Relaxed structures: MgZn3O4

In MgZn3O4, every Mg atom was replaced by Ca or Cd. Each began in the structure of MgZn3O4, and the atoms and the lattice relaxed within its symmetry.

MgZn3O4 (P-4m2), relaxed in MS2 (GPAW):
{"group": "P-4m2", "cell": {"a": 3.242, "c": 9.05}, "sites": [["Mg", "1a", 0, 0, 0], ["O", "2g", 0, 0.5, 0.1232], ["O", "2g", 0, 0.5, 0.6251], ["Zn", "1d", 0, 0, 0.5], ["Zn", "2f", 0.5, 0.5, 0.2494]]}

MgZn3O4 (P-4m2), relaxed in BLYP (SIESTA):
{"group": "P-4m2", "cell": {"a": 3.312, "c": 9.26}, "sites": [["Mg", "1a", 0, 0, 0], ["O", "2g", 0, 0.5, 0.1231], ["O", "2g", 0, 0.5, 0.6248], ["Zn", "1d", 0, 0, 0.5], ["Zn", "2f", 0.5, 0.5, 0.2495]]}

CaZn3O4 (P-4m2), relaxed in PBEsol (Quantum ESPRESSO):
{"group": "P-4m2", "cell": {"a": 3.368, "c": 9.115}, "sites": [["Ca", "1a", 0, 0, 0], ["O", "2g", 0, 0.5, 0.1531], ["O", "2g", 0, 0.5, 0.6149], ["Zn", "1d", 0, 0, 0.5], ["Zn", "2f", 0.5, 0.5, 0.2699]]}

CaZn3O4 (P-4m2), relaxed in LDA (GPAW):
{"group": "P-4m2", "cell": {"a": 3.316, "c": 8.996}, "sites": [["Ca", "1a", 0, 0, 0], ["O", "2g", 0, 0.5, 0.1557], ["O", "2g", 0, 0.5, 0.6142], ["Zn", "1d", 0, 0, 0.5], ["Zn", "2f", 0.5, 0.5, 0.2712]]}

CaZn3O4 (P-4m2), relaxed in BLYP (SIESTA):
{"group": "P-4m2", "cell": {"a": 3.468, "c": 9.237}, "sites": [["Ca", "1a", 0, 0, 0], ["O", "2g", 0, 0.5, 0.1519], ["O", "2g", 0, 0.5, 0.6147], ["Zn", "1d", 0, 0, 0.5], ["Zn", "2f", 0.5, 0.5, 0.2696]]}

CdZn3O4 (P-4m2), relaxed in LDA (GPAW):
{"group": "P-4m2", "cell": {"a": 3.228, "c": 9.328}, "sites": [["Cd", "1a", 0, 0, 0], ["O", "2g", 0, 0.5, 0.1523], ["O", "2g", 0, 0.5, 0.6161], ["Zn", "1d", 0, 0, 0.5], ["Zn", "2f", 0.5, 0.5, 0.2678]]}

CdZn3O4 (P-4m2), relaxed in MS2 (GPAW):
{"group": "P-4m2", "cell": {"a": 3.295, "c": 9.473}, "sites": [["Cd", "1a", 0, 0, 0], ["O", "2g", 0, 0.5, 0.1512], ["O", "2g", 0, 0.5, 0.6163], ["Zn", "1d", 0, 0, 0.5], ["Zn", "2f", 0.5, 0.5, 0.2673]]}

CdZn3O4 (P-4m2), relaxed in BLYP (SIESTA):
{"group": "P-4m2", "cell": {"a": 3.37, "c": 9.636}, "sites": [["Cd", "1a", 0, 0, 0], ["O", "2g", 0, 0.5, 0.1511], ["O", "2g", 0, 0.5, 0.6161], ["Zn", "1d", 0, 0, 0.5], ["Zn", "2f", 0.5, 0.5, 0.2672]]}

CdZn3O4 (P-4m2), held on the lattice of MgZn3O4, relaxed in r2SCAN (VASP):
{"group": "P-4m2", "cell": {"a": 3.232, "c": 9.065}, "sites": [["Cd", "1a", 0, 0, 0], ["O", "2g", 0, 0.5, 0.154], ["O", "2g", 0, 0.5, 0.6154], ["Zn", "1d", 0, 0, 0.5], ["Zn", "2f", 0.5, 0.5, 0.2691]]}

CdZn3O4 (P-4m2), held on the lattice of MgZn3O4, relaxed in PBEsol (Quantum ESPRESSO):
{"group": "P-4m2", "cell": {"a": 3.233, "c": 9.028}, "sites": [["Cd", "1a", 0, 0, 0], ["O", "2g", 0, 0.5, 0.1534], ["O", "2g", 0, 0.5, 0.6157], ["Zn", "1d", 0, 0, 0.5], ["Zn", "2f", 0.5, 0.5, 0.2687]]}

CdZn3O4 (P-4m2), held on the lattice of MgZn3O4, relaxed in LDA (GPAW):
{"group": "P-4m2", "cell": {"a": 3.186, "c": 8.892}, "sites": [["Cd", "1a", 0, 0, 0], ["O", "2g", 0, 0.5, 0.154], ["O", "2g", 0, 0.5, 0.6155], ["Zn", "1d", 0, 0, 0.5], ["Zn", "2f", 0.5, 0.5, 0.2689]]}

CdZn3O4 (P-4m2), held on the lattice of MgZn3O4, relaxed in BLYP (SIESTA):
{"group": "P-4m2", "cell": {"a": 3.313, "c": 9.26}, "sites": [["Cd", "1a", 0, 0, 0], ["O", "2g", 0, 0.5, 0.1525], ["O", "2g", 0, 0.5, 0.6157], ["Zn", "1d", 0, 0, 0.5], ["Zn", "2f", 0.5, 0.5, 0.2681]]}
